Trigonal Sr3InCrO6 from first principles

The starting structure is that of Ca3ScCoO6 (R-3c), with Co replaced by Cr, Ca replaced by Sr, and Sc replaced by In.

VASP relaxed the atoms and the lattice in PBE+U, with PBE PAW potentials (O, Cr_pv, Sr_sv, In_d), a 520 eV cutoff, Gaussian smearing of 0.05 eV, U = 3.7 eV on Cr d and 4×4×4 k-points along the computed cell's own vectors. r2SCAN was run once at that geometry, with no U, from the same starting spins. Its potential for Cr has the 3p shell in the core. The spins are collinear and spin–orbit coupling is left out, so no moment has an orbital part. An atom's moment is the part within a sphere round it, so the atoms' moments needn't add up to the cell's. In a test, such moments on V to Ni lay typically 0.2 to 0.4 μB from measured ordered moments. In a test, a search of spin orders like the one below ended with antiparallel spins for three in four known antiferromagnets, and with parallel ones for seven in eight ferromagnets.

Computing times, on virtual CPUs of a shared Intel Xeon server
Method | k-points | Work | Runs | Total CPU time
PBE+U (VASP) | 4×4×4 | 1 cell of 22 atoms, relaxed | 4 | 69 min
r2SCAN (VASP) | 4×4×4 | 1 cell of 22 atoms, fixed geometry | 1 | 40 min
A total includes any relaxation, mostly from another method's geometry, and further runs for band edges, spin states, other properties or references, whose cells and meshes can differ.

The PBE+U formation energy is against the pure elements, each relaxed by the same method but with no U on Cr. It includes the fitted corrections of Wang et al. (2021) that the Materials Project uses: −0.687 eV for each O and −1.999 eV for each Cr. In a test on known compounds, such values lay typically 0.05 eV per atom from measured enthalpies, and over 0.18 in one case of ten. It doesn't show whether the crystal is stable against other compounds.

The crystal is trigonal (R-3c). Its 22-atom cell in POSCAR format:
Sr3InCrO6
1.0
4.9034 2.831 3.7743
-4.9034 2.831 3.7743
0 -5.662 3.7743
O Cr Sr In
12 2 6 2
Direct
0.9584 0.2852 0.0907
0.0416 0.7148 0.9093
0.9093 0.0416 0.7148
0.2852 0.0907 0.9584
0.5416 0.4093 0.2148
0.7148 0.9093 0.0416
0.5907 0.7852 0.4584
0.2148 0.5416 0.4093
0.4093 0.2148 0.5416
0.4584 0.5907 0.7852
0.0907 0.9584 0.2852
0.7852 0.4584 0.5907
0.5 0.5 0.5
0 0 0
0.75 0.1147 0.3853
0.1147 0.3853 0.75
0.3853 0.75 0.1147
0.6147 0.25 0.8853
0.8853 0.6147 0.25
0.25 0.8853 0.6147
0.25 0.25 0.25
0.75 0.75 0.75

Spin moments in μB, in the same order of atoms:
PBE+U: 0.02 0.02 0.02 0.02 −0.02 0.02 −0.02 −0.02 −0.02 −0.02 0.02 −0.02 2.92 −2.92 0.00 0.00 0.00 0.00 0.00 0.00 0.00 0.00
r2SCAN: 0.01 0.01 0.01 0.01 −0.01 0.01 −0.01 −0.01 −0.01 −0.01 0.01 −0.01 2.85 −2.85 0.00 0.00 0.00 0.00 0.00 0.00 0.00 0.00

Property | Method and value
Net spin moment of the 22-atom cell | PBE+U gives 0.00 μB, r2SCAN gives 0.00 μB
Formation energy | PBE+U gives −2.745 eV/atom
Volume | PBE+U gives 14.29 Å³ per atom

In PBE+U the state given has antiparallel spins that cancel, and a gap at the computed k-points. Its spins started with sizes of 4 μB on Cr. The crystal was first relaxed from a start with parallel spins, and one other pattern of signs was then tried at that geometry. That lay 4 meV per atom of Cr below the first state, so it was relaxed in its turn and is the one given. The first had parallel spins, with a net moment of 6.00 μB for this cell. So small a difference leaves the true order open. The relaxation kept the symmetry of the atoms and their starting spins. Any distortions of under 0.02 Å were then averaged out.